Relaxed structures: InAl2As2Sb

Films of InAl2As2Sb with (010) faces were cut to different thicknesses. Each has the bulk's composition, and bare surfaces. Indices refer to the conventional cell of the ordered crystal (Imm2). On the tetragonal axes of the simpler crystal in which Al and In aren't told apart, (010) is of the type {100}. The in-plane lattice was held at the bulk's, and all atoms relaxed.

InAl2As2Sb (Imm2), relaxed in PBEsol (GPAW):
{"group": "Imm2", "cell": {"a": 4.208, "b": 4.232, "c": 17.818}, "sites": [["Al", "2b", 0, 0.5, 0.3367], ["Al", "2b", 0, 0.5, 0.9883], ["As", "2a", 0, 0, 0.4119], ["As", "2a", 0, 0, 0.7623], ["In", "2b", 0, 0.5, 0.6751], ["Sb", "2a", 0, 0, 0.0756]]}

The (010) surface of InAl2As2Sb (Imm2), 4.2 Å film, relaxed in PBEsol (GPAW):
12
Lattice="4.2084 0 0 0 17.8172 0 0 0 15.1188" pbc="T T F"
Sb 0 1.467 5.865
As 0 7.769 6.302
As 0 13.755 6.554
In 2.104 2.755 7.07
Al 2.104 8.563 7.36
Al 2.104 14.689 7.485
Al 0 5.781 7.634
Al 0 17.472 7.758
In 0 11.663 8.049
As 2.104 4.846 8.565
As 2.104 16.677 8.817
Sb 2.104 10.376 9.254

The (010) surface of InAl2As2Sb (Imm2), 6.4 Å film, relaxed in PBEsol (GPAW):
18
Lattice="4.2084 0 0 0 17.8172 0 0 0 17.2376" pbc="T T F"
Sb 0 1.222 6.128
As 0 13.641 6.227
As 0 7.277 6.368
In 2.104 2.813 6.93
Al 2.104 8.406 7.022
Al 2.104 14.741 6.966
Al 0 0.152 8.619
As 2.104 4.811 8.619
Al 0 6.233 8.619
Sb 2.104 10.542 8.619
In 0 12.498 8.619
As 2.104 16.556 8.619
Al 2.104 8.406 10.215
In 2.104 2.813 10.308
Al 2.104 14.741 10.271
As 0 7.277 10.869
As 0 13.641 11.011
Sb 0 1.222 11.11

The (010) surface of InAl2As2Sb (Imm2), 8.5 Å film, relaxed in PBEsol (GPAW):
24
Lattice="4.2084 0 0 0 17.8172 0 0 0 19.3564" pbc="T T F"
Sb 0 1.215 6.193
As 0 13.755 6.186
As 0 7.216 6.319
Al 2.104 8.35 6.966
Al 2.104 14.756 7.062
In 2.104 2.69 7.157
In 0 12.244 8.348
Al 0 6.095 8.51
Al 0 0.013 8.574
Sb 2.104 10.447 8.553
As 2.104 4.753 8.73
As 2.104 16.46 8.811
As 0 7.551 10.545
As 0 13.661 10.626
Sb 0 1.539 10.803
Al 2.104 8.922 10.783
Al 2.104 15.004 10.846
In 2.104 3.336 11.008
In 0 11.599 12.199
Al 0 5.847 12.294
Al 0 17.259 12.39
As 2.104 16.124 13.038
As 2.104 4.847 13.171
Sb 2.104 10.124 13.163
